Trigonal Cd8S4Te3Se from first principles

This crystal was built from Cd2SSe (P3m1; itself made from CdSe by substitution) by replacing 75% of the Se by Te in an ordered pattern.

Method
Structure relaxed by PBE in the program VASP. Also run on that structure: the hybrid HSE06@PBE (GPAW). Relaxed separately: the machine-learned potential PET-OMAD-S.

Computing times, on virtual CPUs of a shared server
Method | k-points | One run
PBE (VASP) | 4×4×4 | not given
HSE06@PBE (GPAW) | 2×2×2 | 3.8 min on 4 CPUs
PET-OMAD-S | n/a | under 1 s on 1 CPU
One run is the wall time to compute the 16-atom cell from scratch, at fixed geometry with those k-points, plus any analysis of its bands, orbitals and charges, which differs between methods.

Spin-orbit coupling is left out of the properties listed below, though the crystal holds Te. The formation energy's elemental references include the S8 molecule.

Structure
data_Cd8S4Te3Se
_symmetry_space_group_name_H-M 'P3m1'
_symmetry_Int_Tables_number 156
_cell_length_a 8.796
_cell_length_b 8.796
_cell_length_c 7.204
_cell_angle_alpha 90
_cell_angle_beta 90
_cell_angle_gamma 120
loop_
_atom_site_label
_atom_site_fract_x
_atom_site_fract_y
_atom_site_fract_z
S1 0.1644 0.3287 0.8796
S2 0.6667 0.3333 0.8771
Se1 0 0 0.3739
Te1 0.003 0.5015 0.3696
Cd1 0.1599 0.3198 0.5229
Cd2 0.6667 0.3333 0.5221
Cd3 0 0 0.9963
Cd4 0.0003 0.5001 0.9737

Stability
At 0 K, PET-OMAD-S finds no imaginary vibration at the zone centre.

Properties
Band gap (eV): PBE gives 0.17, HSE06@PBE gives 0.85
Formation energy (eV/atom): PBE gives −0.526, PET-OMAD-S gives −0.490
Volume per atom (Å³): PBE gives 30.17, PET-OMAD-S gives 28.51
Bulk modulus (GPa): PET-OMAD-S gives 49

The PBE gap is so narrow that the bands may be crossed or inverted.